Relaxed structures: KHg2AlS4

Hydrostatic pressure was applied to KHg2AlS4. The atoms and the lattice relaxed at each pressure.

KHg2AlS4 (I222), relaxed in mBEEF (VASP):
{"group": "I222", "cell": {"a": 6.416, "b": 7.812, "c": 8.828}, "sites": [["Al", "2c", 0, 0, 0.5], ["Hg", "4j", 0, 0.5, 0.1757], ["K", "2a", 0, 0, 0], ["S", "8k", 0.1995, 0.1707, 0.3515]]}

KHg2AlS4 (I222), relaxed in r2SCAN+rVV10+SOC (our DFT code):
{"group": "I222", "cell": {"a": 6.44, "b": 7.511, "c": 8.314}, "sites": [["Al", "2c", 0, 0, 0.5], ["Hg", "4j", 0, 0.5, 0.1842], ["K", "2a", 0, 0, 0], ["S", "8k", 0.2008, 0.18, 0.3461]]}

KHg2AlS4 (I222), relaxed in LDA (CP2K):
{"group": "I222", "cell": {"a": 6.401, "b": 7.305, "c": 8.145}, "sites": [["Al", "2c", 0, 0, 0.5], ["Hg", "4j", 0, 0.5, 0.1858], ["K", "2a", 0, 0, 0], ["S", "8k", 0.1992, 0.1861, 0.3454]]}

KHg2AlS4 (I222), at 0.5 GPa, relaxed in r2SCAN (our DFT code):
{"group": "I222", "cell": {"a": 6.449, "b": 7.533, "c": 8.419}, "sites": [["Al", "2c", 0, 0, 0.5], ["Hg", "4j", 0, 0.5, 0.1836], ["K", "2a", 0, 0, 0], ["S", "8k", 0.2001, 0.1795, 0.3478]]}

KHg2AlS4 (I222), at 0.5 GPa, relaxed in PBEsol (our DFT code):
{"group": "I222", "cell": {"a": 6.404, "b": 7.413, "c": 8.327}, "sites": [["Al", "2c", 0, 0, 0.5], ["Hg", "4j", 0, 0.5, 0.184], ["K", "2a", 0, 0, 0], ["S", "8k", 0.2002, 0.1839, 0.3464]]}

KHg2AlS4 (I222), at 0.5 GPa, relaxed in mBEEF (VASP):
{"group": "I222", "cell": {"a": 6.413, "b": 7.739, "c": 8.673}, "sites": [["Al", "2c", 0, 0, 0.5], ["Hg", "4j", 0, 0.5, 0.1786], ["K", "2a", 0, 0, 0], ["S", "8k", 0.1995, 0.1725, 0.3499]]}

KHg2AlS4 (I222), at 0.5 GPa, relaxed in r2SCAN+rVV10+SOC (our DFT code):
{"group": "I222", "cell": {"a": 6.438, "b": 7.46, "c": 8.215}, "sites": [["Al", "2c", 0, 0, 0.5], ["Hg", "4j", 0, 0.5, 0.186], ["K", "2a", 0, 0, 0], ["S", "8k", 0.2009, 0.1815, 0.3456]]}

KHg2AlS4 (I222), at 0.5 GPa, relaxed in HSE06 (our DFT code):
{"group": "I222", "cell": {"a": 6.415, "b": 7.527, "c": 8.669}, "sites": [["Al", "2c", 0, 0, 0.5], ["Hg", "4j", 0, 0.5, 0.1816], ["K", "2a", 0, 0, 0], ["S", "8k", 0.2002, 0.179, 0.351]]}

KHg2AlS4 (I222), at 0.5 GPa, relaxed in LDA (CP2K):
{"group": "I222", "cell": {"a": 6.402, "b": 7.266, "c": 8.051}, "sites": [["Al", "2c", 0, 0, 0.5], ["Hg", "4j", 0, 0.5, 0.1875], ["K", "2a", 0, 0, 0], ["S", "8k", 0.1994, 0.1874, 0.345]]}

KHg2AlS4 (I222), at 1 GPa, relaxed in r2SCAN (our DFT code):
{"group": "I222", "cell": {"a": 6.449, "b": 7.482, "c": 8.313}, "sites": [["Al", "2c", 0, 0, 0.5], ["Hg", "4j", 0, 0.5, 0.1855], ["K", "2a", 0, 0, 0], ["S", "8k", 0.2002, 0.1809, 0.347]]}

KHg2AlS4 (I222), at 1 GPa, relaxed in PBEsol (our DFT code):
{"group": "I222", "cell": {"a": 6.403, "b": 7.369, "c": 8.215}, "sites": [["Al", "2c", 0, 0, 0.5], ["Hg", "4j", 0, 0.5, 0.1859], ["K", "2a", 0, 0, 0], ["S", "8k", 0.2004, 0.1853, 0.3456]]}

KHg2AlS4 (I222), at 1 GPa, relaxed in mBEEF (VASP):
{"group": "I222", "cell": {"a": 6.409, "b": 7.663, "c": 8.558}, "sites": [["Al", "2c", 0, 0, 0.5], ["Hg", "4j", 0, 0.5, 0.1807], ["K", "2a", 0, 0, 0], ["S", "8k", 0.1996, 0.1745, 0.349]]}

KHg2AlS4 (I222), at 1 GPa, relaxed in r2SCAN+rVV10+SOC (our DFT code):
{"group": "I222", "cell": {"a": 6.437, "b": 7.415, "c": 8.126}, "sites": [["Al", "2c", 0, 0, 0.5], ["Hg", "4j", 0, 0.5, 0.1876], ["K", "2a", 0, 0, 0], ["S", "8k", 0.2011, 0.1829, 0.3452]]}

KHg2AlS4 (I222), at 1 GPa, relaxed in HSE06 (our DFT code):
{"group": "I222", "cell": {"a": 6.416, "b": 7.473, "c": 8.532}, "sites": [["Al", "2c", 0, 0, 0.5], ["Hg", "4j", 0, 0.5, 0.184], ["K", "2a", 0, 0, 0], ["S", "8k", 0.2003, 0.1804, 0.3498]]}

KHg2AlS4 (I222), at 1 GPa, relaxed in LDA (CP2K):
{"group": "I222", "cell": {"a": 6.402, "b": 7.23, "c": 7.965}, "sites": [["Al", "2c", 0, 0, 0.5], ["Hg", "4j", 0, 0.5, 0.189], ["K", "2a", 0, 0, 0], ["S", "8k", 0.1995, 0.1886, 0.3448]]}

KHg2AlS4 (I222), at 1.5 GPa, relaxed in r2SCAN (our DFT code):
{"group": "I222", "cell": {"a": 6.447, "b": 7.437, "c": 8.219}, "sites": [["Al", "2c", 0, 0, 0.5], ["Hg", "4j", 0, 0.5, 0.1872], ["K", "2a", 0, 0, 0], ["S", "8k", 0.2003, 0.1822, 0.3465]]}

KHg2AlS4 (I222), at 1.5 GPa, relaxed in PBEsol (our DFT code):
{"group": "I222", "cell": {"a": 6.404, "b": 7.33, "c": 8.116}, "sites": [["Al", "2c", 0, 0, 0.5], ["Hg", "4j", 0, 0.5, 0.1876], ["K", "2a", 0, 0, 0], ["S", "8k", 0.2005, 0.1866, 0.3451]]}

KHg2AlS4 (I222), at 1.5 GPa, relaxed in mBEEF (VASP):
{"group": "I222", "cell": {"a": 6.405, "b": 7.6, "c": 8.456}, "sites": [["Al", "2c", 0, 0, 0.5], ["Hg", "4j", 0, 0.5, 0.1826], ["K", "2a", 0, 0, 0], ["S", "8k", 0.1996, 0.1761, 0.3483]]}

KHg2AlS4 (I222), at 1.5 GPa, relaxed in r2SCAN+rVV10+SOC (our DFT code):
{"group": "I222", "cell": {"a": 6.436, "b": 7.375, "c": 8.045}, "sites": [["Al", "2c", 0, 0, 0.5], ["Hg", "4j", 0, 0.5, 0.1891], ["K", "2a", 0, 0, 0], ["S", "8k", 0.2012, 0.1841, 0.3449]]}

KHg2AlS4 (I222), at 1.5 GPa, relaxed in HSE06 (our DFT code):
{"group": "I222", "cell": {"a": 6.415, "b": 7.426, "c": 8.416}, "sites": [["Al", "2c", 0, 0, 0.5], ["Hg", "4j", 0, 0.5, 0.1861], ["K", "2a", 0, 0, 0], ["S", "8k", 0.2004, 0.1818, 0.349]]}

KHg2AlS4 (I222), at 1.5 GPa, relaxed in LDA (CP2K):
{"group": "I222", "cell": {"a": 6.403, "b": 7.197, "c": 7.885}, "sites": [["Al", "2c", 0, 0, 0.5], ["Hg", "4j", 0, 0.5, 0.1905], ["K", "2a", 0, 0, 0], ["S", "8k", 0.1997, 0.1897, 0.3446]]}
